Relaxed structures: Zr2AlN

In Zr2AlN, one Al atom in 8 was replaced by Ga, In or Sn. All runs used one cell of 32 atoms, in which the atoms and the lattice relaxed.

Ga substituting for Al in Zr2AlN (P63/mmc), 1 in 8, relaxed in PBE (VASP):
{"group": "P-6m2", "cell": {"a": 6.51, "c": 14.361}, "sites": [["Al", "1d", "1/3", "2/3", 0.5], ["Al", "3j", 0.0035, 0.5017, 0], ["Al", "3k", 0.3336, 0.1668, 0.5], ["Ga", "1a", 0, 0, 0], ["N", "2i", "2/3", "1/3", 0.249], ["N", "6n", 0.1665, 0.3329, 0.2494], ["Zr", "2g", 0, 0, 0.3383], ["Zr", "2h", "1/3", "2/3", 0.1612], ["Zr", "6n", 0.3332, 0.1666, 0.1602], ["Zr", "6n", 0.5001, 0.0003, 0.3383]]}

In substituting for Al in Zr2AlN (P63/mmc), 1 in 8, relaxed in PBE (VASP):
{"group": "P-6m2", "cell": {"a": 6.518, "c": 14.479}, "sites": [["Al", "1d", "1/3", "2/3", 0.5], ["Al", "3j", 0.5021, 0.0041, 0], ["Al", "3k", 0.331, 0.1655, 0.5], ["In", "1a", 0, 0, 0], ["N", "2i", "2/3", "1/3", 0.2522], ["N", "6n", 0.1671, 0.3343, 0.2514], ["Zr", "2g", 0, 0, 0.3394], ["Zr", "2h", "1/3", "2/3", 0.1621], ["Zr", "6n", 0.0005, 0.5003, 0.34], ["Zr", "6n", 0.3356, 0.1678, 0.1644]]}

Sn substituting for Al in Zr2AlN (P63/mmc), 1 in 8, relaxed in PBE (VASP):
{"group": "P-6m2", "cell": {"a": 6.508, "c": 14.483}, "sites": [["Al", "1d", "1/3", "2/3", 0.5], ["Al", "3j", 0.0013, 0.5007, 0], ["Al", "3k", 0.3339, 0.167, 0.5], ["N", "2i", "2/3", "1/3", 0.2517], ["N", "6n", 0.1666, 0.3332, 0.2514], ["Sn", "1a", 0, 0, 0], ["Zr", "2g", 0, 0, 0.3394], ["Zr", "2h", "1/3", "2/3", 0.1622], ["Zr", "6n", 0.0001, 0.5001, 0.3395], ["Zr", "6n", 0.3355, 0.1678, 0.163]]}
